Relaxed structures: WO3

One point defect at a time was put into WO3: O vacancy (next to 1 W); W interstitial. The perfect cell has 32 atoms. Its lattice was held, and the atoms relaxed.

A neutral W interstitial in WO3 (P4/nmm), 32-atom cell, spin-polarized, relaxed in PBE (VASP):
{"group": "I-4m2", "cell": {"a": 10.732, "c": 7.968}, "sites": [["O", "8g", 0.1249, 0.1249, 0], ["O", "8g", 0.1254, 0.1254, 0.5], ["O", "8i", 0, 0.2351, 0.7416], ["O", "8i", 0, 0.304, 0.252], ["O", "16j", 0.1246, 0.3741, 0.9747], ["W", "2c", 0, 0.5, 0.25], ["W", "8i", 0, 0.2484, 0.9679], ["W", "8i", 0, 0.2516, 0.4961]]}
